Trigonal Ti4CN3 from first principles

Ti4CN3 was modelled from Nb4CN3 (P-3m1; itself made from NbN by substitution) by replacing Nb by Ti.

Method
Structure relaxed by PBEsol in the program VASP. Relaxed separately: the machine-learned potential MACE-MPA-0.

Computing times, on virtual CPUs of a shared server
Method | k-points | One run
PBEsol (VASP) | 14×14×4 | 3 min on 2 CPUs
MACE-MPA-0 | n/a | under 1 s on 1 CPU
One run is the wall time to compute the 8-atom cell from scratch, at fixed geometry with those k-points, plus any analysis of its bands, orbitals and charges, which differs between methods.

The density of states is a broadened average over interpolated bands, and can be 20% or more from the value at the Fermi level itself. The formation energy's elemental references include diamond-cubic C.

Structure
The crystal is trigonal (P-3m1). Its primitive cell in extended XYZ format, in Å:
8
Lattice="0 2.5671 1.4821 0 -2.5671 1.4821 10.1072 0 0" pbc="T T T"
C 5.054 0 0
N 0 0 0
N 2.485 0.856 1.482
N 7.622 -0.856 1.482
Ti 8.926 0.856 1.482
Ti 1.181 -0.856 1.482
Ti 3.846 -0.856 1.482
Ti 6.261 0.856 1.482

Properties
Method | Formation energy (eV/atom) | Volume per atom (Å³) | Bulk modulus (GPa) | Density of states at E_F (states/eV per atom)
PBEsol | −1.620 | 9.61 | n/a | 0.27
MACE-MPA-0 | −1.448 | 9.92 | 272 | n/a

It has no band gap in PBEsol, and the states at the Fermi level are mainly Ti d.

Stability
At 0 K, MACE-MPA-0 finds no imaginary vibration in a supercell of 32 atoms.